Relaxed structures: Ga3AlBSb5

Biaxial strain was applied to Ga3AlBSb5 in the (0001) plane. Positive strain is tensile. Indices refer to the conventional cell of the ordered crystal (R3m). The atoms and the rest of the lattice relaxed, so that the only stress is the imposed one.

Ga3AlBSb5 (R3m), +1% biaxial strain in the (0001) plane, relaxed in r2SCAN:
{"group": "R3m", "cell": {"a": 4.267, "c": 51.88}, "sites": [["Al", "3a", 0, 0, 0.7965], ["B", "3a", 0, 0, 0.4006], ["Ga", "3a", 0, 0, 0.0032], ["Ga", "3a", 0, 0, 0.1991], ["Ga", "3a", 0, 0, 0.6012], ["Sb", "3a", 0, 0, 0.0543], ["Sb", "3a", 0, 0, 0.2501], ["Sb", "3a", 0, 0, 0.4449], ["Sb", "3a", 0, 0, 0.6522], ["Sb", "3a", 0, 0, 0.8479]]}

Ga3AlBSb5 (R3m), +1% biaxial strain in the (0001) plane, relaxed in PBEsol:
{"group": "R3m", "cell": {"a": 4.243, "c": 51.718}, "sites": [["Al", "3a", 0, 0, 0.2035], ["B", "3a", 0, 0, 0.5996], ["Ga", "3a", 0, 0, 0.3987], ["Ga", "3a", 0, 0, 0.8008], ["Ga", "3a", 0, 0, 0.9966], ["Sb", "3a", 0, 0, 0.1521], ["Sb", "3a", 0, 0, 0.3478], ["Sb", "3a", 0, 0, 0.5554], ["Sb", "3a", 0, 0, 0.7499], ["Sb", "3a", 0, 0, 0.9456]]}

Ga3AlBSb5 (R3m), +1% biaxial strain in the (0001) plane, relaxed in HSE06:
{"group": "R3m", "cell": {"a": 4.261, "c": 51.894}, "sites": [["Al", "3a", 0, 0, 0.7964], ["B", "3a", 0, 0, 0.4008], ["Ga", "3a", 0, 0, 0.0034], ["Ga", "3a", 0, 0, 0.199], ["Ga", "3a", 0, 0, 0.6012], ["Sb", "3a", 0, 0, 0.0545], ["Sb", "3a", 0, 0, 0.25], ["Sb", "3a", 0, 0, 0.4448], ["Sb", "3a", 0, 0, 0.6522], ["Sb", "3a", 0, 0, 0.8477]]}

Ga3AlBSb5 (R3m), +2% biaxial strain in the (0001) plane, relaxed in r2SCAN:
{"group": "R3m", "cell": {"a": 4.309, "c": 51.66}, "sites": [["Al", "3a", 0, 0, 0.7964], ["B", "3a", 0, 0, 0.4007], ["Ga", "3a", 0, 0, 0.003], ["Ga", "3a", 0, 0, 0.199], ["Ga", "3a", 0, 0, 0.601], ["Sb", "3a", 0, 0, 0.0543], ["Sb", "3a", 0, 0, 0.2502], ["Sb", "3a", 0, 0, 0.4451], ["Sb", "3a", 0, 0, 0.6523], ["Sb", "3a", 0, 0, 0.8481]]}

Ga3AlBSb5 (R3m), +2% biaxial strain in the (0001) plane, relaxed in PBEsol:
{"group": "R3m", "cell": {"a": 4.286, "c": 51.478}, "sites": [["Al", "3a", 0, 0, 0.2037], ["B", "3a", 0, 0, 0.5995], ["Ga", "3a", 0, 0, 0.3989], ["Ga", "3a", 0, 0, 0.801], ["Ga", "3a", 0, 0, 0.9968], ["Sb", "3a", 0, 0, 0.152], ["Sb", "3a", 0, 0, 0.3477], ["Sb", "3a", 0, 0, 0.5552], ["Sb", "3a", 0, 0, 0.7498], ["Sb", "3a", 0, 0, 0.9455]]}

Ga3AlBSb5 (R3m), +2% biaxial strain in the (0001) plane, relaxed in HSE06:
{"group": "R3m", "cell": {"a": 4.303, "c": 51.674}, "sites": [["Al", "3a", 0, 0, 0.7963], ["B", "3a", 0, 0, 0.4008], ["Ga", "3a", 0, 0, 0.0032], ["Ga", "3a", 0, 0, 0.1989], ["Ga", "3a", 0, 0, 0.601], ["Sb", "3a", 0, 0, 0.0545], ["Sb", "3a", 0, 0, 0.2502], ["Sb", "3a", 0, 0, 0.445], ["Sb", "3a", 0, 0, 0.6523], ["Sb", "3a", 0, 0, 0.8479]]}

Ga3AlBSb5 (R3m), +3% biaxial strain in the (0001) plane, relaxed in r2SCAN:
{"group": "R3m", "cell": {"a": 4.351, "c": 51.447}, "sites": [["Al", "3a", 0, 0, 0.2037], ["B", "3a", 0, 0, 0.5993], ["Ga", "3a", 0, 0, 0.3992], ["Ga", "3a", 0, 0, 0.8011], ["Ga", "3a", 0, 0, 0.9972], ["Sb", "3a", 0, 0, 0.1518], ["Sb", "3a", 0, 0, 0.3476], ["Sb", "3a", 0, 0, 0.5547], ["Sb", "3a", 0, 0, 0.7496], ["Sb", "3a", 0, 0, 0.9457]]}

Ga3AlBSb5 (R3m), +3% biaxial strain in the (0001) plane, relaxed in PBEsol:
{"group": "R3m", "cell": {"a": 4.328, "c": 51.245}, "sites": [["Al", "3a", 0, 0, 0.2038], ["B", "3a", 0, 0, 0.5995], ["Ga", "3a", 0, 0, 0.3991], ["Ga", "3a", 0, 0, 0.8011], ["Ga", "3a", 0, 0, 0.997], ["Sb", "3a", 0, 0, 0.1518], ["Sb", "3a", 0, 0, 0.3475], ["Sb", "3a", 0, 0, 0.555], ["Sb", "3a", 0, 0, 0.7496], ["Sb", "3a", 0, 0, 0.9455]]}

Ga3AlBSb5 (R3m), +3% biaxial strain in the (0001) plane, relaxed in r2SCAN+SOC:
{"group": "R3m", "cell": {"a": 4.351, "c": 51.448}, "sites": [["Al", "3a", 0, 0, 0.7963], ["B", "3a", 0, 0, 0.4007], ["Ga", "3a", 0, 0, 0.0028], ["Ga", "3a", 0, 0, 0.1988], ["Ga", "3a", 0, 0, 0.6008], ["Sb", "3a", 0, 0, 0.0543], ["Sb", "3a", 0, 0, 0.2503], ["Sb", "3a", 0, 0, 0.4453], ["Sb", "3a", 0, 0, 0.6524], ["Sb", "3a", 0, 0, 0.8482]]}

Ga3AlBSb5 (R3m), +3% biaxial strain in the (0001) plane, relaxed in HSE06:
{"group": "R3m", "cell": {"a": 4.345, "c": 51.46}, "sites": [["Al", "3a", 0, 0, 0.2038], ["B", "3a", 0, 0, 0.5992], ["Ga", "3a", 0, 0, 0.3992], ["Ga", "3a", 0, 0, 0.8013], ["Ga", "3a", 0, 0, 0.997], ["Sb", "3a", 0, 0, 0.152], ["Sb", "3a", 0, 0, 0.3476], ["Sb", "3a", 0, 0, 0.5548], ["Sb", "3a", 0, 0, 0.7497], ["Sb", "3a", 0, 0, 0.9454]]}

Ga3AlBSb5 (R3m), +3% biaxial strain in the (0001) plane, other dimensions held, relaxed in r2SCAN:
{"group": "R3m", "cell": {"a": 4.351, "c": 52.103}, "sites": [["Al", "3a", 0, 0, 0.2037], ["B", "3a", 0, 0, 0.5992], ["Ga", "3a", 0, 0, 0.399], ["Ga", "3a", 0, 0, 0.8011], ["Ga", "3a", 0, 0, 0.997], ["Sb", "3a", 0, 0, 0.152], ["Sb", "3a", 0, 0, 0.3477], ["Sb", "3a", 0, 0, 0.5549], ["Sb", "3a", 0, 0, 0.7498], ["Sb", "3a", 0, 0, 0.9457]]}

Ga3AlBSb5 (R3m), +3% biaxial strain in the (0001) plane, other dimensions held, relaxed in PBEsol:
{"group": "R3m", "cell": {"a": 4.328, "c": 51.963}, "sites": [["Al", "3a", 0, 0, 0.2037], ["B", "3a", 0, 0, 0.5993], ["Ga", "3a", 0, 0, 0.3989], ["Ga", "3a", 0, 0, 0.801], ["Ga", "3a", 0, 0, 0.9968], ["Sb", "3a", 0, 0, 0.152], ["Sb", "3a", 0, 0, 0.3477], ["Sb", "3a", 0, 0, 0.5552], ["Sb", "3a", 0, 0, 0.7498], ["Sb", "3a", 0, 0, 0.9455]]}

Ga3AlBSb5 (R3m), +3% biaxial strain in the (0001) plane, other dimensions held, relaxed in HSE06:
{"group": "R3m", "cell": {"a": 4.345, "c": 52.118}, "sites": [["Al", "3a", 0, 0, 0.2038], ["B", "3a", 0, 0, 0.599], ["Ga", "3a", 0, 0, 0.399], ["Ga", "3a", 0, 0, 0.8012], ["Ga", "3a", 0, 0, 0.9969], ["Sb", "3a", 0, 0, 0.1521], ["Sb", "3a", 0, 0, 0.3477], ["Sb", "3a", 0, 0, 0.555], ["Sb", "3a", 0, 0, 0.7499], ["Sb", "3a", 0, 0, 0.9455]]}
